Computed properties of Ba5SrO2Se4 (C2/m)

This crystal was modelled from Ba3SSe2 (P-3m1) by replacing 16.7% of the Ba by Sr in an ordered pattern, then replacing S by O.

Method
We optimised the atoms and lattice with plane-wave HSE06, keeping the symmetry. For comparison we relaxed it with r2SCAN, the machine-learned potential SevenNet-l3i5 and PBEsol.

Computing times, on virtual CPUs of a shared AMD EPYC server
Method | k-points | One run
HSE06 | 4×2×4 | 66 s on 2 CPUs
PBEsol | 6×4×6 | 92 s on 1 CPU
r2SCAN | 6×4×6 | 97 s on 2 CPUs
SevenNet-l3i5 | n/a | under 1 s on 1 CPU
One run is the wall time to compute the 12-atom cell from scratch, at fixed geometry with those k-points, plus any analysis of its bands, orbitals and charges, which differs between methods. Semilocal runs correct the energies, forces and stresses of HSE06 for a coarse k-mesh, and a single run's time leaves them out.

The HSE06 k-mesh is coarse, which can put its gap about 0.05 eV off.

Properties
Band gap (eV): HSE06 gives 2.79, r2SCAN gives 2.28, PBEsol gives 1.76
Formation energy (eV/atom): HSE06 gives −2.272, r2SCAN gives −2.406, SevenNet-l3i5 gives −2.136, PBEsol gives −2.155
Volume per atom (Å³): HSE06 gives 30.77, r2SCAN gives 30.63, SevenNet-l3i5 gives 31.86, PBEsol gives 29.46
Mean static permittivity: PBEsol gives 19.9
Bulk modulus (GPa): SevenNet-l3i5 gives 35, PBEsol gives 34
Harmonic-mean electron mass (m_e): r2SCAN gives 0.527

In HSE06 the gap is indirect.

Stability
At 0 K, HSE06 finds no imaginary vibration at the zone centre.

Structure
The crystal is monoclinic (C2/m). Its primitive cell in extended XYZ format, in Å:
12
Lattice="-4.2576 0 0 0 8.0106 -0.1454 2.1288 -3.7998 -10.7572" pbc="T T T"
O -2.129 4.557 -5.765
O 0 -0.346 -5.137
Se -2.129 6.645 -1.907
Se 0 2.554 -2.073
Se 0 -2.434 -8.995
Se -2.129 1.657 -8.829
Sr 0 0 0
Ba -2.129 4.005 -0.073
Ba -2.129 -1.135 -6.855
Ba 0 3.28 -7.024
Ba 0 5.346 -4.047
Ba -2.129 0.93 -3.879

Sr has 6 Se at 3.08 to 3.29 Å.